Tetragonal Ca5OSe4 from first principles

Ca5OSe4 was built from Pb5OS4 (I4/mmm; itself made from PbS by substitution) by replacing Pb by Ca, then replacing S by Se.

VASP relaxed the cell in PBEsol, with PBE PAW potentials (O, Ca_sv, Se), a 520 eV cutoff, Gaussian smearing of 0.02 eV. A copy was also relaxed with the machine-learned potential SevenNet-l3i5.

Computing times, on virtual CPUs of a shared server
Method | k-points | One run
PBEsol (VASP) | 7×7×7 | 3.5 min on 2 CPUs
SevenNet-l3i5 | n/a | under 1 s on 1 CPU
One run is the wall time to compute the 10-atom cell from scratch, at fixed geometry with those k-points, plus any analysis of its bands, orbitals and charges, which differs between methods.

A machine-learned potential finds that this structure, once disturbed, distorts and gains at least 50 meV per atom. In PBEsol, the conduction edge lies off the points of symmetry and was only roughly located, which at times puts the electron mass 10% or more off.

The crystal is tetragonal (I4/mmm). Its primitive cell in POSCAR format:
Ca5OSe4
1.0
0 -4.0724 0
-4.0724 0 0
2.0362 -2.0362 -14.0777
O Se Ca
1 4 5
Direct
0.5 0.5 0
0.9035 0.0965 0.193
0.3048 0.6952 0.3904
0.6952 0.3048 0.6096
0.0965 0.9035 0.807
0.5838 0.4162 0.8324
0 0 0
0.4162 0.5838 0.1676
0.7999 0.2001 0.4001
0.2001 0.7999 0.5999

At 0 K, SevenNet-l3i5 finds it unstable, with imaginary vibration at the zone centre (down to 166i cm⁻¹).

Property | Method and value
Band gap (eV) | PBEsol gives 1.63
Formation energy (eV/atom) | PBEsol gives −2.103, SevenNet-l3i5 gives −2.071
Volume per atom (Å³) | PBEsol gives 23.35, SevenNet-l3i5 gives 24.43
Bulk modulus (GPa) | SevenNet-l3i5 gives 48
Harmonic-mean electron mass (m_e) | PBEsol gives 0.444
Harmonic-mean hole mass (m_e) | PBEsol gives 0.42

In PBEsol the gap is nearly direct; the valence edge is mainly Se p; the conduction edge is mainly Ca d.